Relaxed structures: Ru2CuPtO8

Biaxial strain was applied to Ru2CuPtO8 in the (100) plane. Positive strain is tensile. Indices refer to the conventional cell of the ordered crystal (Immm). The atoms and the rest of the lattice relaxed, so that the only stress is the imposed one.

Ru2CuPtO8 (Immm), relaxed in r2SCAN:
{"group": "Immm", "cell": {"a": 6.231, "b": 6.273, "c": 6.384}, "sites": [["Cu", "2b", 0, 0.5, 0.5], ["O", "4i", 0, 0, 0.3092], ["O", "4j", 0, 0.5, 0.1907], ["O", "8n", 0.2465, 0.2019, 0], ["Pt", "2a", 0, 0, 0], ["Ru", "4f", 0.2453, 0.5, 0]]}

Ru2CuPtO8 (Immm), relaxed in r2SCAN+SOC:
{"group": "Immm", "cell": {"a": 6.231, "b": 6.28, "c": 6.381}, "sites": [["Cu", "2b", 0, 0.5, 0.5], ["O", "4i", 0, 0, 0.309], ["O", "4j", 0, 0.5, 0.1906], ["O", "8n", 0.2463, 0.2017, 0], ["Pt", "2a", 0, 0, 0], ["Ru", "4f", 0.2453, 0.5, 0]]}

Ru2CuPtO8 (Immm), -0.5% biaxial strain in the (100) plane, relaxed in r2SCAN:
{"group": "Immm", "cell": {"a": 6.242, "b": 6.258, "c": 6.352}, "sites": [["Cu", "2d", 0, 0.5, 0], ["O", "4i", 0, 0, 0.3098], ["O", "4j", 0, 0.5, 0.3088], ["O", "8n", 0.2013, 0.2462, 0], ["Pt", "2a", 0, 0, 0], ["Ru", "4h", 0, 0.2548, 0.5]]}

Ru2CuPtO8 (Immm), -0.5% biaxial strain in the (100) plane, relaxed in PBEsol:
{"group": "Immm", "cell": {"a": 6.222, "b": 6.237, "c": 6.355}, "sites": [["Cu", "2b", 0, 0.5, 0.5], ["O", "4i", 0, 0, 0.3097], ["O", "4j", 0, 0.5, 0.1887], ["O", "8n", 0.2474, 0.2004, 0], ["Pt", "2a", 0, 0, 0], ["Ru", "4f", 0.2457, 0.5, 0]]}

Ru2CuPtO8 (Immm), -0.5% biaxial strain in the (100) plane, relaxed in r2SCAN+SOC:
{"group": "Immm", "cell": {"a": 6.248, "b": 6.257, "c": 6.349}, "sites": [["Cu", "2d", 0, 0.5, 0], ["O", "4i", 0, 0, 0.3097], ["O", "4j", 0, 0.5, 0.3089], ["O", "8n", 0.2011, 0.2461, 0], ["Pt", "2a", 0, 0, 0], ["Ru", "4h", 0, 0.2548, 0.5]]}

Ru2CuPtO8 (Immm), -1% biaxial strain in the (100) plane, relaxed in r2SCAN:
{"group": "Immm", "cell": {"a": 6.211, "b": 6.285, "c": 6.32}, "sites": [["Cu", "2d", 0, 0.5, 0], ["O", "4i", 0, 0, 0.3105], ["O", "4j", 0, 0.5, 0.3084], ["O", "8n", 0.2007, 0.246, 0], ["Pt", "2a", 0, 0, 0], ["Ru", "4h", 0, 0.255, 0.5]]}

Ru2CuPtO8 (Immm), -1% biaxial strain in the (100) plane, relaxed in PBEsol:
{"group": "Immm", "cell": {"a": 6.206, "b": 6.249, "c": 6.323}, "sites": [["Cu", "2d", 0, 0.5, 0], ["O", "4i", 0, 0, 0.3104], ["O", "4j", 0, 0.5, 0.3108], ["O", "8n", 0.1998, 0.2471, 0], ["Pt", "2a", 0, 0, 0], ["Ru", "4h", 0, 0.2545, 0.5]]}

Ru2CuPtO8 (Immm), -1% biaxial strain in the (100) plane, relaxed in r2SCAN+SOC:
{"group": "Immm", "cell": {"a": 6.217, "b": 6.284, "c": 6.317}, "sites": [["Cu", "2d", 0, 0.5, 0], ["O", "4i", 0, 0, 0.3104], ["O", "4j", 0, 0.5, 0.3084], ["O", "8n", 0.2005, 0.2459, 0], ["Pt", "2a", 0, 0, 0], ["Ru", "4h", 0, 0.2549, 0.5]]}

Ru2CuPtO8 (Immm), -1.5% biaxial strain in the (100) plane, relaxed in r2SCAN:
{"group": "Immm", "cell": {"a": 6.179, "b": 6.288, "c": 6.312}, "sites": [["Cu", "2c", 0, 0, 0.5], ["O", "4g", 0, 0.3112, 0], ["O", "4h", 0, 0.308, 0.5], ["O", "8m", 0.2, 0, 0.2458], ["Pt", "2a", 0, 0, 0], ["Ru", "4j", 0, 0.5, 0.2551]]}

Ru2CuPtO8 (Immm), -1.5% biaxial strain in the (100) plane, relaxed in PBEsol:
{"group": "Immm", "cell": {"a": 6.175, "b": 6.276, "c": 6.291}, "sites": [["Cu", "2d", 0, 0.5, 0], ["O", "4i", 0, 0, 0.3111], ["O", "4j", 0, 0.5, 0.3103], ["O", "8n", 0.1992, 0.2469, 0], ["Pt", "2a", 0, 0, 0], ["Ru", "4h", 0, 0.2547, 0.5]]}

Ru2CuPtO8 (Immm), -1.5% biaxial strain in the (100) plane, relaxed in r2SCAN+SOC:
{"group": "Immm", "cell": {"a": 6.186, "b": 6.285, "c": 6.31}, "sites": [["Cu", "2c", 0, 0, 0.5], ["O", "4g", 0, 0.3111, 0], ["O", "4h", 0, 0.308, 0.5], ["O", "8m", 0.1999, 0, 0.2457], ["Pt", "2a", 0, 0, 0], ["Ru", "4j", 0, 0.5, 0.2551]]}

Ru2CuPtO8 (Immm), -1.5% biaxial strain in the (100) plane, relaxed in HSE06:
{"group": "Immm", "cell": {"a": 6.132, "b": 6.163, "c": 6.35}, "sites": [["Cu", "2c", 0, 0, 0.5], ["O", "4g", 0, 0.3137, 0], ["O", "4h", 0, 0.303, 0.5], ["O", "8m", 0.2019, 0, 0.242], ["Pt", "2a", 0, 0, 0], ["Ru", "4j", 0, 0.5, 0.2555]]}

Ru2CuPtO8 (Immm), -1.5% biaxial strain in the (100) plane, other dimensions held, relaxed in r2SCAN:
{"group": "Immm", "cell": {"a": 6.179, "b": 6.231, "c": 6.288}, "sites": [["Cu", "2d", 0, 0.5, 0], ["O", "4i", 0, 0, 0.31], ["O", "4j", 0, 0.5, 0.3075], ["O", "8n", 0.2002, 0.247, 0], ["Pt", "2a", 0, 0, 0], ["Ru", "4h", 0, 0.2545, 0.5]]}

Ru2CuPtO8 (Immm), -1.5% biaxial strain in the (100) plane, other dimensions held, relaxed in PBEsol:
{"group": "Immm", "cell": {"a": 6.175, "b": 6.195, "c": 6.291}, "sites": [["Cu", "2d", 0, 0.5, 0], ["O", "4i", 0, 0, 0.3098], ["O", "4j", 0, 0.5, 0.3098], ["O", "8n", 0.1994, 0.248, 0], ["Pt", "2a", 0, 0, 0], ["Ru", "4h", 0, 0.254, 0.5]]}

Ru2CuPtO8 (Immm), -1.5% biaxial strain in the (100) plane, other dimensions held, relaxed in r2SCAN+SOC:
{"group": "Immm", "cell": {"a": 6.186, "b": 6.231, "c": 6.285}, "sites": [["Cu", "2d", 0, 0.5, 0], ["O", "4i", 0, 0, 0.3099], ["O", "4j", 0, 0.5, 0.3075], ["O", "8n", 0.2, 0.2468, 0], ["Pt", "2a", 0, 0, 0], ["Ru", "4h", 0, 0.2544, 0.5]]}
